Trigonal Li5HF4 from first principles

The starting structure is a calculated one from the Alexandria database (agm006087683).

We optimised the atoms and lattice with plane-wave HSE06 in VASP, keeping the symmetry. We then ran mBJ (VASP) on the result. For comparison we relaxed it with r2SCAN (VASP) and the machine-learned potential PET-MAD-S 1.6+D3(BJ).

Computing times, on virtual CPUs of a shared Intel Xeon server
Method | k-points | One run
HSE06 (VASP) | 5×5×5 | 6.5 min on 12 CPUs
r2SCAN (VASP) | 10×10×10 | 4.9 min on 2 CPUs
mBJ (VASP) | 10×10×10 | 4.2 min on 1 CPU
DD-RSH-CAM (VASP) | 6×6×6 | 4.6 min on 16 CPUs
HSE06+BSE (VASP) | 8×8×8 | 52 min on 16 CPUs
PET-MAD-S 1.6+D3(BJ) | n/a | under 1 s on 1 CPU
One run is the wall time to compute the 10-atom cell from scratch, at fixed geometry with those k-points, plus any analysis of its bands, orbitals and charges, which differs between methods. One run of DD-RSH-CAM (VASP) leaves out the run for its permittivity. Semilocal runs correct the energies, forces and stresses of HSE06 (VASP) for a coarse k-mesh, and a single run's time leaves them out. The time of a method with +BSE in its name includes its semilocal bands and screening, but not the run whose gap it borrows.

The HSE06 k-mesh is coarse, which can put its gap about 0.05 eV off. A review of the runs doubts the band gap from DD-RSH-CAM (VASP), as the k-mesh, or the interpolation on it, may be too coarse.

data_Li5HF4
_symmetry_space_group_name_H-M 'R-3m'
_symmetry_Int_Tables_number 166
_cell_length_a 2.833
_cell_length_b 2.833
_cell_length_c 34.806
_cell_angle_alpha 90
_cell_angle_beta 90
_cell_angle_gamma 120
loop_
_atom_site_label
_atom_site_fract_x
_atom_site_fract_y
_atom_site_fract_z
H1 0 0 0.5
Li1 0 0 0
Li2 0 0 0.2005
Li3 0 0 0.3999
F1 0 0 0.0998
F2 0 0 0.3001

Property | HSE06 | r2SCAN | PET-MAD-S 1.6+D3(BJ) | mBJ
Band gap (eV) | 6.51 | 6.02 | n/a | 8.93
Formation energy (eV/atom) | −2.550 | −2.675 | −2.692 | n/a
Volume per atom (Å³) | 8.06 | 7.90 | 7.78 | n/a
Bulk modulus (GPa) | n/a | n/a | 67 | n/a
Harmonic-mean electron mass (m_e) | 0.704 | 0.740 | n/a | 0.889
Harmonic-mean hole mass (m_e) | 1.42 | 1.58 | n/a | 2.87
Shear modulus (GPa) | n/a | n/a | 55 | n/a

In HSE06 the gap is indirect. Excitons were added by the Bethe-Salpeter equation (HSE06+BSE, in VASP), on PBEsol bands moved rigidly to the gap of HSE06. In tests, such excitons' binding energies lay up to 35% above those of published calculations. The ions are held still. In a polar crystal their screening weakens the real binding, at times severalfold if it is well under 1 eV. The equation's k-mesh and limited bands can put its refractive index 5% off, or 10% near the absorption edge. HSE06's gap is often 1 to 3 eV too narrow in a wide-gap crystal, and about 1 eV in a thin film, which puts the excitons too low by as much, and an index up to 15% too high. In HSE06+BSE, the lowest direct exciton's binding energy is 1.83 eV, the lowest bright exciton's energy is 5.23 eV and the mean refractive index at 589 nm is 1.61. The binding energy counts from the smallest direct gap, and that exciton is bright.

At 0 K, SG4 in the program VASP finds no imaginary vibration at the zone centre.